Relaxed structures: BaBr2

One point defect at a time was put into BaBr2: Ba vacancy; Ba interstitial. The perfect cell has 24 atoms. Its lattice was held, and the atoms relaxed.

BaBr2 (Pnma), relaxed in r2SCAN (VASP):
{"group": "Pnma", "cell": {"a": 8.318, "b": 4.988, "c": 9.98}, "sites": [["Ba", "4c", 0.248, 0.25, 0.1173], ["Br", "4c", 0.027, 0.25, 0.8313], ["Br", "4c", 0.143, 0.25, 0.4296]]}

BaBr2 (Pnma), relaxed in PBEsol (GPAW):
{"group": "Pnma", "cell": {"a": 8.18, "b": 4.919, "c": 9.869}, "sites": [["Ba", "4c", 0.2475, 0.75, 0.1178], ["Br", "4c", 0.0279, 0.75, 0.8306], ["Br", "4c", 0.143, 0.75, 0.4298]]}

A neutral Ba vacancy in BaBr2 (Pnma), 24-atom cell, relaxed in r2SCAN (VASP):
23
Lattice="-8.3179 4.9876 0 8.3179 4.9876 0 0 -4.9876 -9.9804" pbc="T T T"
Br 2.447 2.101 -9.716
Br 2.73 -1.329 -9.136
Ba -2.361 4.002 -8.851
Ba -1.657 -1.238 -8.75
Br -7.995 0.985 -8.393
Br 0.269 1.871 -8.385
Br 4.543 1.436 -6.761
Br -3.835 1.069 -6.742
Ba 2.105 3.824 -6.079
Ba 2.353 -1.297 -5.946
Br -0.919 -1.236 -5.701
Br -1.26 3.788 -5.723
Br 1.169 1.299 -4.407
Br 1.469 6.228 -4.081
Ba -2.187 1.269 -3.794
Ba -1.771 6.297 -3.618
Br 4.108 3.531 -3.343
Br -4.213 4.09 -3.317
Br -0.441 3.428 -1.761
Br 7.67 4.193 -1.71
Ba 2.11 1.316 -1.343
Br 4.827 6.744 -0.622
Br -2.981 6.145 -0.47

A neutral Ba vacancy in BaBr2 (Pnma), 24-atom cell, relaxed in PBEsol (GPAW):
23
Lattice="-8.1805 4.919 0 8.1805 4.919 0 0 -4.919 -9.8695" pbc="T T T"
Br 2.408 2.075 -9.584
Br 2.654 -1.302 -9.051
Ba -2.333 3.954 -8.751
Ba -1.612 -1.208 -8.643
Br -7.857 0.969 -8.298
Br 0.238 1.85 -8.251
Br -3.749 1.064 -6.695
Br 4.479 1.411 -6.68
Ba 2.077 3.769 -6.041
Ba 2.322 -1.277 -5.888
Br -1.241 3.739 -5.661
Br -0.903 -1.226 -5.616
Br 1.138 1.282 -4.361
Br 1.472 6.134 -4.035
Ba -2.167 1.247 -3.756
Ba -1.734 6.205 -3.572
Br 4.033 3.473 -3.32
Br -4.146 4.031 -3.264
Br -0.451 3.367 -1.756
Br 7.537 4.137 -1.687
Ba 2.071 1.278 -1.333
Br -3.411 1.75 -0.612
Br -2.928 6.071 -0.474

A neutral Ba interstitial in BaBr2 (Pnma), 24-atom cell, relaxed in r2SCAN (VASP):
25
Lattice="-8.3179 4.9876 0 8.3179 4.9876 0 0 -4.9876 -9.9804" pbc="T T T"
Br -5.234 -1.247 -9.417
Br 3.594 -1.247 -9.217
Ba -1.612 3.741 -9.245
Ba -2.163 -1.247 -8.569
Br -7.868 1.026 -8.289
Br 0.45 1.468 -8.289
Br -4.07 0.894 -6.701
Br 4.248 1.6 -6.701
Ba 1.804 3.741 -6.349
Ba 2.641 -1.247 -6.225
Br -1.744 3.741 -6.051
Br -0.47 -1.247 -5.986
Br 0.941 1.566 -4.154
Br 0.941 5.916 -4.154
Ba -2.234 0.569 -4.097
Ba 6.084 1.925 -4.097
Br -4.542 3.741 -3.263
Br 3.661 3.741 -2.994
Ba -1.266 3.741 -2.942
Br -0.008 8.728 -1.998
Ba 2.336 1.246 -1.206
Ba 2.336 6.235 -1.206
Br -2.614 1.462 -0.913
Br -2.614 6.02 -0.913
Br 0.468 3.741 -0.487

A neutral Ba interstitial in BaBr2 (Pnma), 24-atom cell, relaxed in PBEsol (GPAW):
25
Lattice="-8.1805 4.919 0 8.1805 4.919 0 0 -4.919 -9.8695" pbc="T T T"
Br -5.183 -1.23 -9.305
Br 3.579 -1.23 -9.161
Ba -1.526 3.689 -9.117
Ba -2.153 -1.23 -8.468
Br -7.708 1.049 -8.145
Br 0.472 1.41 -8.145
Br -4.002 0.917 -6.676
Br 4.178 1.543 -6.676
Ba 2.546 -1.23 -6.208
Ba 1.798 3.689 -6.238
Br -0.53 -1.23 -5.874
Br -1.676 3.689 -5.947
Ba -2.259 0.606 -4.061
Br 0.904 1.5 -4.115
Ba 5.922 1.854 -4.061
Br 0.904 5.878 -4.115
Br -4.404 3.689 -3.277
Br 3.545 3.689 -3.013
Ba -1.174 3.689 -2.864
Br -0.009 8.608 -1.993
Ba 2.294 1.228 -1.207
Ba 2.294 6.15 -1.207
Br -2.56 1.442 -0.912
Br -2.56 5.937 -0.912
Br 0.485 3.689 -0.394
